Monoclinic Ag7AuGe2Sb from first principles

Ag7AuGe2Sb was modelled from Au8Ga2Sb (C2/m) by replacing 87.5% of the Au by Ag in an ordered pattern, then replacing Ga by Al, then replacing Al by Ge.

We optimised the atoms and lattice with plane-wave r2SCAN in our DFT code, keeping the symmetry. For comparison we relaxed it with PBEsol (our DFT code) and the machine-learned potential PET-OMAD-S.

Computing times, on virtual CPUs of a shared AMD EPYC server
Method | k-points | One run
r2SCAN (our DFT code) | 8×5×8 | 3.6 min on 2 CPUs
PBEsol (our DFT code) | 8×5×8 | 3.5 min on 1 CPU
r2SCAN+rVV10 (VASP) | 8×5×8 | not given
HSE06 (our DFT code) | 8×5×8 | 2 min on 16 CPUs
PET-OMAD-S | n/a | under 1 s on 1 CPU
One run is the wall time to compute the 11-atom cell from scratch, at fixed geometry with those k-points, plus any analysis of its bands, orbitals and charges, which differs between methods.

The density of states is a broadened average over interpolated bands, and can be 20% or more from the value at the Fermi level itself.

Property | r2SCAN | PBEsol | PET-OMAD-S
Formation energy (eV/atom) | 0.121 | 0.053 | 0.050
Volume per atom (Å³) | 18.24 | 17.58 | 17.54
Bulk modulus (GPa) | 92 | 106 | 97
Density of states within 0.4 eV of E_F (states/eV per atom) | 0.31 | 0.32 | n/a
Shear modulus (GPa) | 15 | 19 | 19
Debye temperature from elasticity (K) | 159 | 176 | 175

It has no band gap in r2SCAN. It has none in HSE06 either.

At 0 K, PBEsol finds no imaginary vibration at the zone centre. In r2SCAN it is unstable against its elements.

data_Ag7AuGe2Sb
_symmetry_space_group_name_H-M 'Cm'
_symmetry_Int_Tables_number 8
_cell_length_a 15.195
_cell_length_b 4.147
_cell_length_c 6.677
_cell_angle_alpha 90
_cell_angle_beta 107.5
_cell_angle_gamma 90
loop_
_atom_site_label
_atom_site_fract_x
_atom_site_fract_y
_atom_site_fract_z
Ge1 0.7222 0 0.6452
Ge2 0.2816 0 0.3647
Sb1 0.9999 0 0.9948
Au1 0.9064 0 0.5351
Ag1 0.0916 0 0.4613
Ag2 0.8158 0 0.0855
Ag3 0.1834 0 0.9164
Ag4 0.6434 0 0.2013
Ag5 0.355 0 0.8034
Ag6 0.5474 0 0.7214
Ag7 0.4532 0 0.2711